Ga3Al2P3As2 (Imm2)

The starting structure is that of GaP (F-43m), with 2/5 of the P replaced by As and 2/5 of the Ga replaced by Al in one ordered arrangement.

The geometry is from PBEsol (VASP, 450 eV cutoff) under symmetry constraints. Values from the machine-learned potential SevenNet-l3i5 follow a separate relaxation.

Computing times, on virtual CPUs of a shared server
Method | k-points | One run
PBEsol (VASP) | 6×6×6 | 3.4 min on 2 CPUs
SevenNet-l3i5 | n/a | under 1 s on 1 CPU
One run is the wall time to compute the 10-atom cell from scratch, at fixed geometry with those k-points, plus any analysis of its bands, orbitals and charges, which differs between methods.

The formation energy's elemental references include orthorhombic P.

Property | PBEsol | SevenNet-l3i5
Band gap (eV) | 1.34 | n/a
Formation energy (eV/atom) | −0.414 | −0.467
Volume per atom (Å³) | 21.22 | 21.82
Bulk modulus (GPa) | 79 | 72
Harmonic-mean hole mass (m_e) | 0.21 | n/a
Shear modulus (GPa) | 46 | 36
Highest TO phonon at Γ (cm⁻¹) | 435 | 407

In PBEsol the gap is nearly direct; the valence edge is mainly As p and P p.

At 0 K, PBEsol finds no imaginary vibration at the zone centre.

data_Ga3Al2P3As2
_symmetry_space_group_name_H-M 'Imm2'
_symmetry_Int_Tables_number 44
_cell_length_a 3.917
_cell_length_b 3.919
_cell_length_c 27.646
_cell_angle_alpha 90
_cell_angle_beta 90
_cell_angle_gamma 90
loop_
_atom_site_label
_atom_site_fract_x
_atom_site_fract_y
_atom_site_fract_z
Al1 0 0 0.5969
Al2 0 0 0.7987
P1 0.5 0 0.2501
P2 0.5 0 0.4514
P3 0.5 0 0.0483
Ga1 0 0 0.9997
Ga2 0 0 0.2014
Ga3 0 0 0.4031
As1 0 0.5 0.1493
As2 0 0.5 0.351

Al has 2 As at 2.43 and 2 P at 2.38 Å.